Relaxed structures: MgBi

In strained MgBi, one Bi atom in 18 was replaced by In or Au. All runs used one cell of 36 atoms, in which the atoms and the lattice normal to the strained plane relaxed.

MgBi (P-6m2), under +1% of biaxial strain in the (0001) plane, relaxed in PBEsol (VASP):
{"group": "P-6m2", "cell": {"a": 3.683, "c": 4.557}, "sites": [["Bi", "1d", "1/3", "2/3", 0.5], ["Mg", "1a", 0, 0, 0]]}

In substituting for Bi in MgBi (P-6m2), under +1% of biaxial strain in the (0001) plane, 1 in 18, relaxed in PBEsol (VASP):
{"group": "R3m", "cell": {"a": 11.05, "c": 27.413}, "sites": [["Bi", "3a", 0, 0, 0.13], ["Bi", "3a", 0, 0, 0.4821], ["Bi", "3a", 0, 0, 0.641], ["Bi", "3a", 0, 0, 0.8052], ["Bi", "3a", 0, 0, 0.9704], ["Bi", "18c", 0.002, 0.3343, 0.1388], ["Bi", "18c", 0.0041, 0.3446, 0.9722], ["In", "3a", 0, 0, 0.3056], ["Mg", "9b", 0.1006, 0.5503, 0.2246], ["Mg", "9b", 0.1023, 0.2046, 0.3911], ["Mg", "9b", 0.1027, 0.2055, 0.2202], ["Mg", "9b", 0.1033, 0.5517, 0.7195], ["Mg", "9b", 0.1076, 0.5538, 0.389], ["Mg", "9b", 0.1096, 0.5548, 0.5556]]}

Au substituting for Bi in MgBi (P-6m2), under +1% of biaxial strain in the (0001) plane, 1 in 18, relaxed in PBEsol (VASP):
{"group": "R3m", "cell": {"a": 11.05, "c": 27.125}, "sites": [["Au", "3a", 0, 0, 0.306], ["Bi", "3a", 0, 0, 0.1325], ["Bi", "3a", 0, 0, 0.4794], ["Bi", "3a", 0, 0, 0.6441], ["Bi", "3a", 0, 0, 0.8066], ["Bi", "3a", 0, 0, 0.9658], ["Bi", "18c", 0.0015, 0.3335, 0.9723], ["Bi", "18c", 0.0146, 0.3411, 0.1387], ["Mg", "9b", 0.0973, 0.1946, 0.2282], ["Mg", "9b", 0.098, 0.1961, 0.3829], ["Mg", "9b", 0.1001, 0.5501, 0.552], ["Mg", "9b", 0.1055, 0.5527, 0.3921], ["Mg", "9b", 0.1084, 0.5542, 0.2254], ["Mg", "9b", 0.1096, 0.2191, 0.0528]]}
